Relaxed structures: SnSi3O8

In SnSi3O8, one Si atom in 12 (6-fold site) was replaced by Al, Ga or Ag. All runs used one cell of 48 atoms, in which the atoms and the lattice relaxed.

Al substituting for Si (6-fold site) in SnSi3O8 (Immm), 1 in 12, relaxed in PBE:
{"group": "Fmm2", "cell": {"a": 12.292, "b": 12.711, "c": 11.4}, "sites": [["Al", "4a", 0, 0, 0.0052], ["O", "8c", 0, 0.0899, 0.6228], ["O", "8c", 0, 0.0909, 0.376], ["O", "8c", 0, 0.0916, 0.135], ["O", "8c", 0, 0.0939, 0.8667], ["O", "8d", 0.1473, 0, 0.5138], ["O", "8d", 0.1484, 0, 0.7359], ["O", "8d", 0.1512, 0, 0.2366], ["O", "8d", 0.1536, 0, 0.0164], ["O", "16e", 0.1008, 0.2454, 0.9855], ["O", "16e", 0.1019, 0.2479, 0.7636], ["O", "16e", 0.2483, 0.1606, 0.3751], ["O", "16e", 0.2484, 0.1586, 0.6249], ["Si", "4a", 0, 0, 0.2508], ["Si", "4a", 0, 0, 0.4994], ["Si", "4a", 0, 0, 0.744], ["Si", "8b", 0.25, 0.25, 0.2524], ["Si", "8b", 0.25, 0.25, 0.4973], ["Si", "8c", 0, 0.2361, 0.8734], ["Si", "8d", 0.2485, 0, 0.6249], ["Sn", "8c", 0, 0.2493, 0.125], ["Sn", "8d", 0.2499, 0, 0.8758]]}

Ag substituting for Si (6-fold site) in SnSi3O8 (Immm), 1 in 12, spin-polarized, relaxed in PBE:
{"group": "Fmm2", "cell": {"a": 12.431, "b": 12.741, "c": 11.46}, "sites": [["Ag", "4a", 0, 0, 0.0004], ["O", "8c", 0, 0.0892, 0.6232], ["O", "8c", 0, 0.0917, 0.3766], ["O", "8c", 0, 0.0934, 0.1422], ["O", "8c", 0, 0.0975, 0.8563], ["O", "8d", 0.1435, 0, 0.5136], ["O", "8d", 0.1487, 0, 0.7372], ["O", "8d", 0.1515, 0, 0.236], ["O", "8d", 0.1656, 0, 0.0173], ["O", "16e", 0.0996, 0.2465, 0.9854], ["O", "16e", 0.101, 0.248, 0.2632], ["O", "16e", 0.2462, 0.1593, 0.6256], ["O", "16e", 0.2495, 0.161, 0.3752], ["Si", "4a", 0, 0, 0.2537], ["Si", "4a", 0, 0, 0.5019], ["Si", "4a", 0, 0, 0.7424], ["Si", "8b", 0.25, 0.25, 0.2522], ["Si", "8b", 0.25, 0.25, 0.4977], ["Si", "8c", 0, 0.2497, 0.3732], ["Si", "8d", 0.2437, 0, 0.627], ["Sn", "8c", 0, 0.2475, 0.6245], ["Sn", "8d", 0.2457, 0, 0.3749]]}
